Computed properties of CaNiCN (P4/nmm)

The starting structure is a calculated one from the Alexandria database (agm005209620).

How was it computed?
Our DFT code relaxed the cell in r2SCAN, with our DFT code's soft PAW datasets, plane waves to 500 eV, Gaussian smearing of 0.1 eV. That geometry also served for the hybrid HSE06 (our DFT code). A copy was also relaxed with PBEsol (our DFT code) and the machine-learned potential MACE-MPA-0.

Computing times, on virtual CPUs of a shared AMD EPYC server
Method | k-points | One run
r2SCAN (our DFT code) | 10×10×5 | 41 s on 1 CPU
r2SCAN (VASP) | 10×10×5 | not given
PBEsol (our DFT code) | 10×10×5 | 24 s on 1 CPU
TM (VASP) | 10×10×5 | not given
r2SCAN+rVV10 (our DFT code) | 10×10×5 | 26 s on 1 CPU
HSE06 (our DFT code) | 10×10×5 | 54 s on 6 CPUs
MACE-MPA-0 | n/a | under 1 s on 1 CPU
PBEsol+DMFT (w2dynamics) | 10×10×6 | not given
One run is the wall time to compute the 8-atom cell from scratch, at fixed geometry with those k-points, plus any analysis of its bands, orbitals and charges, which differs between methods. DMFT's k-points and times are for primitive cells, which can have fewer atoms, and one run covers its bands and all the iterations of its loop.

The properties listed below are for a state with no moment on Ni. The formation energy's elemental references include diamond-cubic C. HSE06 tends to make a metal's bands too wide and its moments too large, so a GGA is often nearer to measurement. The density of states is a broadened average over interpolated bands, and can be 20% or more from the value at the Fermi level itself.

What does the calculation predict?
Formation energy (eV/atom): r2SCAN gives −0.607, PBEsol gives −0.592, MACE-MPA-0 gives −0.555
Volume per atom (Å³): r2SCAN gives 10.99, PBEsol gives 10.78, MACE-MPA-0 gives 11.46
Bulk modulus (GPa): PBEsol gives 158, MACE-MPA-0 gives 128
Density of states at E_F (states/eV per atom): r2SCAN gives 0.29, HSE06 gives 0.21, PBEsol gives 0.31
Shear modulus (GPa): PBEsol gives 82, MACE-MPA-0 gives 66
Debye temperature from elasticity (K): PBEsol gives 622, MACE-MPA-0 gives 562

It has no band gap in r2SCAN. It has none in HSE06 either. Dynamical mean-field theory (PBEsol+DMFT in w2dynamics; U = 8.9 eV and J = 0.93 eV on Ni d; a static U of 6 eV on N p) describes the paramagnet at 600 K. Such results depend on U and J, and some true Mott insulators stay metals. The paramagnet is a Fermi liquid. It has a mass enhancement of 1.0 and no large unscreened d moment.

What is known of its stability?
At 0 K, PBEsol finds no imaginary vibration at the zone centre, though MACE-MPA-0 finds it unstable, with imaginary vibration in a supercell of 32 atoms (down to 58i cm⁻¹).

Where are the atoms?
The crystal is tetragonal (P4/nmm). Its primitive cell in fractional coordinates:
a, b, c = 3.441, 3.441, 7.422 Å; α, β, γ = 90°, 90°, 90°
C 0.5 0 0.8395
C 0 0.5 0.1605
N 0.5 0 0.661
N 0 0.5 0.339
Ca 0.5 0 0.3358
Ca 0 0.5 0.6642
Ni 0 0 0
Ni 0.5 0.5 0